Relaxed structures: HfTiS4

Sheets with different numbers of (100) layers were taken from layered HfTiS4, stacked as in the bulk. Indices refer to the conventional cell of the ordered crystal (C2/c). On the hexagonal axes of the simpler crystal in which Ti and Hf aren't told apart, (100) is of the type {0001}. Each sheet stands free in vacuum, and its atoms and in-plane lattice relaxed.

HfTiS4 (C2/c), relaxed in r2SCAN+D3(BJ) (VASP):
{"group": "C2/c", "cell": {"a": 11.552, "b": 7.042, "c": 6.088, "beta": 90.0}, "sites": [["Hf", "4e", 0, 0.1278, 0.75], ["S", "8f", 0.1215, 0.3834, 0.5771], ["S", "8f", 0.124, 0.1324, 0.09], ["Ti", "4e", 0, 0.3776, 0.25]]}

HfTiS4 (C2/c), relaxed in PBE+D3(BJ) (VASP):
{"group": "C2/c", "cell": {"a": 11.292, "b": 6.984, "c": 6.034, "beta": 90.03}, "sites": [["Hf", "4e", 0, 0.1276, 0.75], ["S", "8f", 0.1261, 0.3842, 0.9233], ["S", "8f", 0.1287, 0.1326, 0.4096], ["Ti", "4e", 0, 0.3786, 0.25]]}

A sheet of HfTiS4 (C2/c), 1 layer, relaxed in r2SCAN+D3(BJ) (VASP):
12
Lattice="6.096 0 0 0 7.0598 0 0 0 15.9072" pbc="T T F"
S 3.596 0.935 6.519
S 0.548 6.125 6.519
S 0.47 2.708 6.551
S 3.518 4.352 6.551
Hf 1.524 0.899 7.954
Ti 4.572 2.668 7.954
Ti 1.524 4.392 7.954
Hf 4.572 6.161 7.954
S 5.548 0.935 9.389
S 2.578 2.708 9.356
S 5.626 4.352 9.356
S 2.5 6.125 9.389

A sheet of HfTiS4 (C2/c), 1 layer, relaxed in PBE+D3(BJ) (VASP):
12
Lattice="6.051 0 0 0 7.0138 0 0 0 15.9072" pbc="T T F"
S 3.571 0.928 6.497
S 0.467 2.699 6.532
S 3.493 4.315 6.532
S 0.545 6.086 6.497
Hf 1.513 0.884 7.954
Ti 4.538 2.667 7.954
Ti 1.513 4.346 7.954
Hf 4.538 6.13 7.954
S 5.505 0.928 9.411
S 2.558 2.699 9.375
S 5.584 4.315 9.375
S 2.48 6.086 9.411

A sheet of HfTiS4 (C2/c), 2 layers, relaxed in r2SCAN+D3(BJ) (VASP):
24
Lattice="6.0902 0 0 0 7.0528 0 0 0 21.553" pbc="T T F"
S 3.596 0.939 6.433
S 0.551 6.114 6.433
S 0.468 2.711 6.473
S 3.513 4.341 6.473
Hf 1.524 0.899 7.856
Ti 4.578 2.665 7.89
Ti 1.533 4.388 7.89
Hf 4.569 6.154 7.856
S 5.545 0.928 9.301
S 2.574 2.698 9.279
S 5.619 4.354 9.279
S 2.5 6.124 9.301
S 3.514 0.828 12.274
S 0.543 2.598 12.252
S 3.588 4.455 12.252
S 0.469 6.225 12.274
Ti 1.51 0.861 13.663
Hf 4.564 2.627 13.697
Hf 1.519 4.426 13.697
Ti 4.555 6.192 13.663
S 5.62 0.815 15.08
S 2.492 2.588 15.12
S 5.537 4.465 15.12
S 2.575 6.238 15.08

A sheet of HfTiS4 (C2/c), 2 layers, relaxed in PBE+D3(BJ) (VASP):
24
Lattice="6.041 0 0 0 7.0022 0 0 0 21.553" pbc="T T F"
S 3.567 0.936 6.474
S 0.456 2.705 6.523
S 3.477 4.297 6.523
S 0.546 6.066 6.474
Hf 1.512 0.887 7.91
Hf 4.533 6.116 7.91
Ti 4.55 2.659 7.971
Ti 1.53 4.343 7.971
S 5.496 0.918 9.386
S 2.547 2.681 9.369
S 5.567 4.321 9.369
S 2.475 6.084 9.386
S 3.492 0.82 12.184
S 0.543 2.583 12.167
S 3.563 4.419 12.167
S 0.472 6.182 12.184
Ti 1.488 0.842 13.582
Hf 4.526 2.614 13.643
Hf 1.506 4.388 13.643
Ti 4.509 6.16 13.582
S 5.583 0.796 15.03
S 2.562 6.206 15.03
S 2.472 2.565 15.079
S 5.492 4.437 15.079
